Relaxed structures: SrMg4Pd2

In SrMg4Pd2, one Pd atom in 8 was replaced by Ni or Au. All runs used one cell of 28 atoms, in which the atoms and the lattice relaxed.

SrMg4Pd2 (P42/mnm), relaxed in r2SCAN (our DFT code):
{"group": "P4_2/mnm", "cell": {"a": 8.33, "c": 4.415}, "sites": [["Mg", "8i", 0.0887, 0.3378, 0.5], ["Pd", "4f", 0.227, 0.773, 0.5], ["Sr", "2a", 0, 0, 0]]}

SrMg4Pd2 (P42/mnm), relaxed in PBEsol (our DFT code):
{"group": "P4_2/mnm", "cell": {"a": 8.282, "c": 4.387}, "sites": [["Mg", "8i", 0.0879, 0.3362, 0.5], ["Pd", "4f", 0.2264, 0.7736, 0.5], ["Sr", "2a", 0, 0, 0]]}

SrMg4Pd2 (P42/mnm), relaxed in optPBE-vdW (VASP):
{"group": "P4_2/mnm", "cell": {"a": 8.402, "c": 4.415}, "sites": [["Mg", "8i", 0.0877, 0.3362, 0.5], ["Pd", "4f", 0.2243, 0.7757, 0.5], ["Sr", "2a", 0, 0, 0]]}

SrMg4Pd2 (P42/mnm), relaxed in HSE06 (our DFT code):
{"group": "P4_2/mnm", "cell": {"a": 8.371, "c": 4.424}, "sites": [["Mg", "8i", 0.0884, 0.3372, 0.5], ["Pd", "4f", 0.227, 0.773, 0.5], ["Sr", "2a", 0, 0, 0]]}

Ni substituting for Pd in SrMg4Pd2 (P42/mnm), 1 in 8, relaxed in r2SCAN (our DFT code):
{"group": "Imm2", "cell": {"a": 8.8, "b": 11.761, "c": 11.763}, "sites": [["Mg", "4d", 0, 0.2093, 0.625], ["Mg", "4d", 0, 0.2145, 0.375], ["Mg", "4d", 0, 0.2865, 0.8755], ["Mg", "4d", 0, 0.2872, 0.125], ["Mg", "8e", 0.2461, 0.1232, 0.7861], ["Mg", "8e", 0.2495, 0.3751, 0.7131], ["Ni", "2a", 0, 0, 0.7286], ["Pd", "2a", 0, 0, 0.2727], ["Pd", "2b", 0, 0.5, 0.2276], ["Pd", "2b", 0, 0.5, 0.7738], ["Pd", "8e", 0.2497, 0.273, 0.5001], ["Sr", "2a", 0, 0, 0.9985], ["Sr", "2b", 0, 0.5, 0.4999], ["Sr", "4c", 0.2492, 0, 0.5002]]}

Ni substituting for Pd in SrMg4Pd2 (P42/mnm), 1 in 8, relaxed in PBEsol (our DFT code):
{"group": "Imm2", "cell": {"a": 8.743, "b": 11.695, "c": 11.691}, "sites": [["Mg", "4d", 0, 0.208, 0.3754], ["Mg", "4d", 0, 0.2134, 0.6247], ["Mg", "4d", 0, 0.2879, 0.124], ["Mg", "4d", 0, 0.2884, 0.8754], ["Mg", "8e", 0.246, 0.1229, 0.2127], ["Mg", "8e", 0.2495, 0.3756, 0.2881], ["Ni", "2a", 0, 0, 0.2721], ["Pd", "2a", 0, 0, 0.7265], ["Pd", "2b", 0, 0.5, 0.2255], ["Pd", "2b", 0, 0.5, 0.7728], ["Pd", "8e", 0.2497, 0.2736, 0.4999], ["Sr", "2a", 0, 0, 0.0016], ["Sr", "2b", 0, 0.5, 0.5002], ["Sr", "4c", 0.2492, 0, 0.4997]]}

Ni substituting for Pd in SrMg4Pd2 (P42/mnm), 1 in 8, relaxed in optPBE-vdW (VASP):
{"group": "Imm2", "cell": {"a": 8.801, "b": 11.862, "c": 11.86}, "sites": [["Mg", "4d", 0, 0.2079, 0.3753], ["Mg", "4d", 0, 0.2132, 0.6247], ["Mg", "4d", 0, 0.288, 0.1241], ["Mg", "4d", 0, 0.2885, 0.8753], ["Mg", "8e", 0.2459, 0.1229, 0.2127], ["Mg", "8e", 0.2495, 0.3755, 0.2882], ["Ni", "2a", 0, 0, 0.2744], ["Pd", "2a", 0, 0, 0.7245], ["Pd", "2b", 0, 0.5, 0.2236], ["Pd", "2b", 0, 0.5, 0.775], ["Pd", "8e", 0.2497, 0.2757, 0.4999], ["Sr", "2a", 0, 0, 0.0014], ["Sr", "2b", 0, 0.5, 0.5003], ["Sr", "4c", 0.249, 0, 0.4995]]}

Ni substituting for Pd in SrMg4Pd2 (P42/mnm), 1 in 8, relaxed in HSE06 (our DFT code):
{"group": "Imm2", "cell": {"a": 8.817, "b": 11.817, "c": 11.816}, "sites": [["Mg", "4d", 0, 0.2087, 0.625], ["Mg", "4d", 0, 0.2142, 0.3751], ["Mg", "4d", 0, 0.2871, 0.8757], ["Mg", "4d", 0, 0.2878, 0.1249], ["Mg", "8e", 0.2458, 0.123, 0.7864], ["Mg", "8e", 0.2496, 0.3753, 0.7126], ["Ni", "2a", 0, 0, 0.7293], ["Pd", "2a", 0, 0, 0.2728], ["Pd", "2b", 0, 0.5, 0.2278], ["Pd", "2b", 0, 0.5, 0.7738], ["Pd", "8e", 0.2497, 0.2729, 0.5001], ["Sr", "2a", 0, 0, 0.9982], ["Sr", "2b", 0, 0.5, 0.4998], ["Sr", "4c", 0.2493, 0, 0.5001]]}

Au substituting for Pd in SrMg4Pd2 (P42/mnm), 1 in 8, relaxed in r2SCAN (our DFT code):
{"group": "Imm2", "cell": {"a": 8.838, "b": 11.817, "c": 11.799}, "sites": [["Au", "2a", 0, 0, 0.7226], ["Mg", "4d", 0, 0.2115, 0.376], ["Mg", "4d", 0, 0.2172, 0.6243], ["Mg", "4d", 0, 0.2859, 0.125], ["Mg", "4d", 0, 0.2882, 0.8759], ["Mg", "8e", 0.2469, 0.374, 0.2875], ["Mg", "8e", 0.2497, 0.1245, 0.2134], ["Pd", "2a", 0, 0, 0.2727], ["Pd", "2b", 0, 0.5, 0.2261], ["Pd", "2b", 0, 0.5, 0.7722], ["Pd", "8e", 0.2495, 0.2272, 0.0001], ["Sr", "2a", 0, 0, 0.0016], ["Sr", "2b", 0, 0.5, 0.4994], ["Sr", "4c", 0.2483, 0.5, 0.9993]]}

Au substituting for Pd in SrMg4Pd2 (P42/mnm), 1 in 8, relaxed in PBEsol (our DFT code):
{"group": "Imm2", "cell": {"a": 8.786, "b": 11.746, "c": 11.731}, "sites": [["Au", "2a", 0, 0, 0.7223], ["Mg", "4d", 0, 0.2102, 0.3766], ["Mg", "4d", 0, 0.2166, 0.6239], ["Mg", "4d", 0, 0.2869, 0.1246], ["Mg", "4d", 0, 0.289, 0.8763], ["Mg", "8e", 0.2465, 0.3743, 0.2886], ["Mg", "8e", 0.2497, 0.124, 0.2123], ["Pd", "2a", 0, 0, 0.2732], ["Pd", "2b", 0, 0.5, 0.2253], ["Pd", "2b", 0, 0.5, 0.7727], ["Pd", "8e", 0.2495, 0.2265, 0.0002], ["Sr", "2a", 0, 0, 0.0017], ["Sr", "2b", 0, 0.5, 0.4994], ["Sr", "4c", 0.2481, 0.5, 0.9992]]}

Au substituting for Pd in SrMg4Pd2 (P42/mnm), 1 in 8, relaxed in optPBE-vdW (VASP):
{"group": "Imm2", "cell": {"a": 8.846, "b": 11.91, "c": 11.898}, "sites": [["Au", "2a", 0, 0, 0.7203], ["Mg", "4d", 0, 0.2101, 0.3765], ["Mg", "4d", 0, 0.2167, 0.624], ["Mg", "4d", 0, 0.2872, 0.1245], ["Mg", "4d", 0, 0.2888, 0.8761], ["Mg", "8e", 0.2462, 0.3742, 0.2888], ["Mg", "8e", 0.2497, 0.1241, 0.2122], ["Pd", "2a", 0, 0, 0.2755], ["Pd", "2b", 0, 0.5, 0.2233], ["Pd", "2b", 0, 0.5, 0.775], ["Pd", "8e", 0.2495, 0.2243, 0.0001], ["Sr", "2a", 0, 0, 0.0016], ["Sr", "2b", 0, 0.5, 0.4995], ["Sr", "4c", 0.248, 0.5, 0.999]]}

Au substituting for Pd in SrMg4Pd2 (P42/mnm), 1 in 8, relaxed in HSE06 (our DFT code):
{"group": "Imm2", "cell": {"a": 8.868, "b": 11.865, "c": 11.851}, "sites": [["Au", "2a", 0, 0, 0.7231], ["Mg", "4d", 0, 0.2109, 0.3762], ["Mg", "4d", 0, 0.2174, 0.6241], ["Mg", "4d", 0, 0.286, 0.1249], ["Mg", "4d", 0, 0.2882, 0.876], ["Mg", "8e", 0.2462, 0.3739, 0.2879], ["Mg", "8e", 0.2497, 0.1243, 0.2131], ["Pd", "2a", 0, 0, 0.2725], ["Pd", "2b", 0, 0.5, 0.2259], ["Pd", "2b", 0, 0.5, 0.7721], ["Pd", "8e", 0.2495, 0.2272, 0.0001], ["Sr", "2a", 0, 0, 0.0016], ["Sr", "2b", 0, 0.5, 0.4994], ["Sr", "4c", 0.2483, 0.5, 0.9994]]}
